Relaxed structures: Pb2SeSO6

In Pb2SeSO6, every Pb atom was replaced by Ge or Sr. Each began in the structure of Pb2SeSO6, and the atoms and the lattice relaxed within its symmetry.

Pb2SeSO6 (Pm), relaxed in SCAN (VASP):
{"group": "Pm", "cell": {"a": 4.504, "b": 5.38, "c": 6.421, "beta": 106.48}, "sites": [["O", "1a", 0.7323, 0, 0.1268], ["O", "1b", 0.3035, 0.5, 0.872], ["O", "2c", 0.1923, 0.2241, 0.3238], ["O", "2c", 0.7927, 0.2592, 0.6616], ["Pb", "1a", 0.3581, 0, 0.7156], ["Pb", "1b", 0.6388, 0.5, 0.3009], ["S", "1a", 0.0822, 0, 0.1728], ["Se", "1b", 0.915, 0.5, 0.8411]]}

Pb2SeSO6 (Pm), relaxed in PBE (SIESTA):
{"group": "Pm", "cell": {"a": 4.588, "b": 5.506, "c": 6.707, "beta": 107.62}, "sites": [["O", "1a", 0.7151, 0, 0.1217], ["O", "1b", 0.3243, 0.5, 0.8813], ["O", "2c", 0.1806, 0.2264, 0.3248], ["O", "2c", 0.8053, 0.2551, 0.6596], ["Pb", "1a", 0.3483, 0, 0.7112], ["Pb", "1b", 0.6453, 0.5, 0.303], ["S", "1a", 0.0708, 0, 0.1728], ["Se", "1b", 0.9243, 0.5, 0.8412]]}

Ge2SeSO6 (Pm), relaxed in SCAN (VASP):
{"group": "Pm", "cell": {"a": 4.611, "b": 5.359, "c": 6.738, "beta": 107.06}, "sites": [["Ge", "1a", 0.7441, 0, 0.2528], ["Ge", "1b", 0.2595, 0.5, 0.7478], ["O", "1a", 0.6843, 0, 0.9472], ["O", "1b", 0.2896, 0.5, 0.0641], ["O", "2c", 0.0614, 0.2728, 0.2903], ["O", "2c", 0.9406, 0.2441, 0.6977], ["S", "1b", 0.0064, 0.5, 0.1432], ["Se", "1a", 0.0122, 0, 0.8689]]}

Ge2SeSO6 (Pm), relaxed in PBE (SIESTA):
{"group": "Pm", "cell": {"a": 4.62, "b": 5.474, "c": 6.878, "beta": 107.92}, "sites": [["Ge", "1a", 0.7471, 0, 0.2584], ["Ge", "1b", 0.2596, 0.5, 0.7456], ["O", "1a", 0.6577, 0, 0.9455], ["O", "1b", 0.3125, 0.5, 0.067], ["O", "2c", 0.0837, 0.2715, 0.2954], ["O", "2c", 0.918, 0.2468, 0.6905], ["S", "1b", 0.0196, 0.5, 0.1445], ["Se", "1a", 0.0001, 0, 0.8671]]}

Sr2SeSO6 (Pm), relaxed in SCAN (VASP):
{"group": "Pm", "cell": {"a": 4.448, "b": 5.353, "c": 6.413, "beta": 106.66}, "sites": [["O", "1a", 0.7103, 0, 0.1199], ["O", "1b", 0.325, 0.5, 0.8846], ["O", "2c", 0.1741, 0.2258, 0.319], ["O", "2c", 0.814, 0.2567, 0.6666], ["S", "1a", 0.0668, 0, 0.1696], ["Se", "1b", 0.9264, 0.5, 0.8431], ["Sr", "1a", 0.3406, 0, 0.7165], ["Sr", "1b", 0.6545, 0.5, 0.2952]]}

Sr2SeSO6 (Pm), relaxed in PBE (SIESTA):
{"group": "Pm", "cell": {"a": 4.51, "b": 5.442, "c": 6.608, "beta": 107.91}, "sites": [["O", "1a", 0.6958, 0, 0.1167], ["O", "1b", 0.3435, 0.5, 0.8889], ["O", "2c", 0.17, 0.2291, 0.3215], ["O", "2c", 0.8165, 0.2521, 0.6625], ["S", "1a", 0.0597, 0, 0.1695], ["Se", "1b", 0.9327, 0.5, 0.8435], ["Sr", "1a", 0.3433, 0, 0.714], ["Sr", "1b", 0.6519, 0.5, 0.2994]]}
